Ag3P (P63/mmc)

This crystal was built from Cu3P (P-3m1) by replacing Cu by Ag.

Method
Structure relaxed by PBEsol in the program VASP. Relaxed separately: the machine-learned potential SevenNet-l3i5.

Computing times, on virtual CPUs of a shared server
Method | k-points | One run
PBEsol (VASP) | 9×9×4 | 2.2 min on 1 CPU
SevenNet-l3i5 | n/a | under 1 s on 1 CPU
One run is the wall time to compute the 8-atom cell from scratch, at fixed geometry with those k-points, plus any analysis of its bands, orbitals and charges, which differs between methods.

A machine-learned potential finds that this structure, once disturbed, distorts and gains at least 35 meV per atom. The density of states is a broadened average over interpolated bands, and can be 20% or more from the value at the Fermi level itself. The formation energy's elemental references include orthorhombic P.

Structure
The crystal is hexagonal, P63/mmc (No. 194), with a = 4.459 Å, c = 7.893 Å. Its sites are P 2c (1/3, 2/3, 1/4); Ag 4f (2/3, 1/3, 0.072), 2b (0, 0, 1/4).

Stability
At 0 K, SevenNet-l3i5 finds it unstable, with imaginary vibration at the zone centre (down to 94i cm⁻¹). In PBEsol it is unstable against its elements.

Properties
Property | PBEsol | SevenNet-l3i5
Formation energy (eV/atom) | 0.143 | 0.152
Volume per atom (Å³) | 16.99 | 18.26
Density of states at E_F (states/eV per atom) | 0.19 | n/a

It has no band gap in PBEsol.